Relaxed structures: Cu2ZnGeSTe3

Biaxial strain was applied to Cu2ZnGeSTe3 in the (001) plane. Positive strain is tensile. Indices refer to the conventional cell of the ordered crystal (Cm). The atoms and the rest of the lattice relaxed, so that the only stress is the imposed one.

Cu2ZnGeSTe3 (Cm), relaxed in PBEsol (VASP):
{"group": "Cm", "cell": {"a": 8.189, "b": 8.256, "c": 7.025, "beta": 125.07}, "sites": [["Cu", "4b", 0.0008, 0.2236, 0.9993], ["Ge", "2a", 0.494, 0.5, 0.5321], ["S", "2a", 0.3884, 0.5, 0.778], ["Te", "2a", 0.3894, 0, 0.7985], ["Te", "4b", 0.3775, 0.2482, 0.2561], ["Zn", "2a", 0.0356, 0.5, 0.5414]]}

Cu2ZnGeSTe3 (Cm), -2.4% biaxial strain in the (001) plane, relaxed in r2SCAN (VASP):
{"group": "Cm", "cell": {"a": 8.032, "b": 8.104, "c": 7.163, "beta": 123.57}, "sites": [["Cu", "4b", 0.5, 0.2775, 0.9998], ["Ge", "2a", 0.0048, 0, 0.4685], ["S", "2a", 0.1123, 0, 0.2274], ["Te", "2a", 0.1124, 0.5, 0.2058], ["Te", "4b", 0.1211, 0.2511, 0.7393], ["Zn", "2a", 0.4644, 0, 0.4593]]}

Cu2ZnGeSTe3 (Cm), -2.4% biaxial strain in the (001) plane, relaxed in PBEsol (VASP):
{"group": "Cm", "cell": {"a": 7.992, "b": 8.058, "c": 7.111, "beta": 123.66}, "sites": [["Cu", "4b", 0.4991, 0.2777, 0.0001], ["Ge", "2a", 0.006, 0, 0.4688], ["S", "2a", 0.1131, 0, 0.2244], ["Te", "2a", 0.1107, 0.5, 0.2032], ["Te", "4b", 0.1216, 0.2528, 0.7422], ["Zn", "2a", 0.4647, 0, 0.4583]]}

Cu2ZnGeSTe3 (Cm), -1.2% biaxial strain in the (001) plane, relaxed in r2SCAN (VASP):
{"group": "Cm", "cell": {"a": 8.131, "b": 8.204, "c": 7.123, "beta": 124.26}, "sites": [["Cu", "4b", 0.0001, 0.2232, 0.0001], ["Ge", "2a", 0.0048, 0, 0.4683], ["S", "2a", 0.1113, 0, 0.2263], ["Te", "2a", 0.1125, 0.5, 0.2051], ["Te", "4b", 0.1216, 0.2507, 0.7401], ["Zn", "2a", 0.4639, 0, 0.4592]]}

Cu2ZnGeSTe3 (Cm), -1.2% biaxial strain in the (001) plane, relaxed in PBEsol (VASP):
{"group": "Cm", "cell": {"a": 8.091, "b": 8.157, "c": 7.067, "beta": 124.36}, "sites": [["Cu", "4b", 0.4994, 0.277, 0.0005], ["Ge", "2a", 0.0058, 0, 0.4683], ["S", "2a", 0.1121, 0, 0.2231], ["Te", "2a", 0.1106, 0.5, 0.2025], ["Te", "4b", 0.1222, 0.2522, 0.743], ["Zn", "2a", 0.4643, 0, 0.4585]]}

Cu2ZnGeSTe3 (Cm), +1.2% biaxial strain in the (001) plane, relaxed in r2SCAN (VASP):
{"group": "Cm", "cell": {"a": 8.328, "b": 8.403, "c": 7.048, "beta": 125.66}, "sites": [["Cu", "4b", 0.4994, 0.2758, 0.0003], ["Ge", "2a", 0.0051, 0, 0.4671], ["S", "2a", 0.1103, 0, 0.2244], ["Te", "2a", 0.1128, 0.5, 0.2034], ["Te", "4b", 0.122, 0.2495, 0.7418], ["Zn", "2a", 0.465, 0, 0.4602]]}

Cu2ZnGeSTe3 (Cm), +1.2% biaxial strain in the (001) plane, relaxed in PBEsol (VASP):
{"group": "Cm", "cell": {"a": 8.287, "b": 8.355, "c": 6.983, "beta": 125.8}, "sites": [["Cu", "4b", 0.0009, 0.224, 0.9992], ["Ge", "2a", 0.494, 0.5, 0.5325], ["S", "2a", 0.3891, 0.5, 0.779], ["Te", "2a", 0.3894, 0, 0.7993], ["Te", "4b", 0.3771, 0.2487, 0.2551], ["Zn", "2a", 0.0357, 0.5, 0.5412]]}

Cu2ZnGeSTe3 (Cm), +2.4% biaxial strain in the (001) plane, relaxed in r2SCAN (VASP):
{"group": "Cm", "cell": {"a": 8.427, "b": 8.503, "c": 7.011, "beta": 126.38}, "sites": [["Cu", "4b", 0.4994, 0.2755, 0.0002], ["Ge", "2a", 0.0046, 0, 0.4662], ["S", "2a", 0.1097, 0, 0.2237], ["Te", "2a", 0.1125, 0.5, 0.2023], ["Te", "4b", 0.1224, 0.2489, 0.7427], ["Zn", "2a", 0.4655, 0, 0.4613]]}

Cu2ZnGeSTe3 (Cm), +2.4% biaxial strain in the (001) plane, relaxed in PBEsol (VASP):
{"group": "Cm", "cell": {"a": 8.386, "b": 8.454, "c": 6.942, "beta": 126.54}, "sites": [["Cu", "4b", 0.4991, 0.2754, 0.0009], ["Ge", "2a", 0.006, 0, 0.467], ["S", "2a", 0.1103, 0, 0.2199], ["Te", "2a", 0.1105, 0.5, 0.1998], ["Te", "4b", 0.1234, 0.2509, 0.7459], ["Zn", "2a", 0.4642, 0, 0.459]]}

Cu2ZnGeSTe3 (Cm), +2.4% biaxial strain in the (001) plane, other dimensions held, relaxed in r2SCAN (VASP):
{"group": "Cm", "cell": {"a": 8.427, "b": 8.503, "c": 7.142, "beta": 125.59}, "sites": [["Cu", "4b", 0.4995, 0.2758, 0.9999], ["Ge", "2a", 0.0042, 0, 0.4662], ["S", "2a", 0.1099, 0, 0.2247], ["Te", "2a", 0.1132, 0.5, 0.2037], ["Te", "4b", 0.122, 0.2487, 0.7414], ["Zn", "2a", 0.4657, 0, 0.4621]]}

Cu2ZnGeSTe3 (Cm), +2.4% biaxial strain in the (001) plane, other dimensions held, relaxed in PBEsol (VASP):
{"group": "Cm", "cell": {"a": 8.386, "b": 8.454, "c": 7.081, "beta": 125.71}, "sites": [["Cu", "4b", 0.4994, 0.2759, 0.0004], ["Ge", "2a", 0.0053, 0, 0.467], ["S", "2a", 0.1101, 0, 0.2207], ["Te", "2a", 0.1108, 0.5, 0.201], ["Te", "4b", 0.1233, 0.2507, 0.7449], ["Zn", "2a", 0.4643, 0, 0.4601]]}
